Computed properties of Ag2AuCu (P4/mmm)

This crystal was modelled from Pt2AuCu (P4/mmm) by replacing Pt by Ag.

How was it computed?
The geometry is from r2SCAN (our DFT code, 500 eV cutoff) under symmetry constraints. Values from PBEsol (our DFT code) follow a separate relaxation.

Computing times, on virtual CPUs of a shared Intel Xeon server
Method | k-points | One run
r2SCAN (our DFT code) | 13×13×5 | 72 s on 1 CPU
PBEsol (our DFT code) | 13×13×5 | 39 s on 1 CPU
OFR2 (VASP) | 13×13×5 | not given
r2SCAN+D3(BJ) (our DFT code) | 13×13×5 | 24 s on 1 CPU
HSE06 (our DFT code) | 11×11×4 | 35 s on 4 CPUs
One run is the wall time to compute the 4-atom cell from scratch, at fixed geometry with those k-points, plus any analysis of its bands, orbitals and charges, which differs between methods.

The plasma energy is the unscreened one, from the bands' slopes on the Fermi surface, which was sampled on a fine grid of its own, and not on the k-mesh. It is not the plasmon's energy, which is shifted by transitions between bands. Among metals that have been measured, Drude fits to optical data mostly come within 10% of such values for simple and noble metals. They are up to about 40% lower for transition metals and their compounds, and lower still for strongly correlated ones. The mean over directions is a root mean square. Spin-orbit coupling can matter with Au: in tests on metals with 5d elements, it lowered the plasma energy by 5% typically and 17% at most. The resistivity is only the part that phonons cause in a perfect, ordered crystal, by the Boltzmann equation with harmonic phonons and no thermal expansion. In tests, half of 74 compounds measured 1.1 to 2 times r2SCAN's value, or 1.2 to 2.1 times PBEsol's, in part from their defects. A quarter measured more, carbides often several times as much, and a few about a third less than was computed. Spin-orbit coupling is left out, and can matter with Au: in tests with Ta, W, Re, Ir and Pt, leaving it out put the resistivity 4 to 36% low. The mean over directions is the inverse of the mean conductivity, and is near a polycrystal's value.

Where are the atoms?
data_Ag2AuCu
_symmetry_space_group_name_H-M 'P4/mmm'
_symmetry_Int_Tables_number 123
_cell_length_a 2.856
_cell_length_b 2.856
_cell_length_c 7.791
_cell_angle_alpha 90
_cell_angle_beta 90
_cell_angle_gamma 90
loop_
_atom_site_label
_atom_site_fract_x
_atom_site_fract_y
_atom_site_fract_z
Cu1 0.5 0.5 0
Ag1 0 0 0.2275
Au1 0.5 0.5 0.5

What does the calculation predict?
Property | Method and value
Formation energy (eV/atom) | r2SCAN gives 0.026, PBEsol gives 0.023
Volume per atom (Å³) | r2SCAN gives 15.89, PBEsol gives 15.42
Resistivity from phonons at 300 K (mean over directions), in μΩ cm | r2SCAN gives 2.94, PBEsol gives 2.60
Drude plasma energy (mean over directions), in eV | r2SCAN gives 8.70, PBEsol gives 8.51

It has no band gap in r2SCAN. It has none in HSE06 either.

What is known of its stability?
At 0 K, r2SCAN finds no imaginary vibration in a supercell of 200 atoms. In r2SCAN it is unstable against its elements.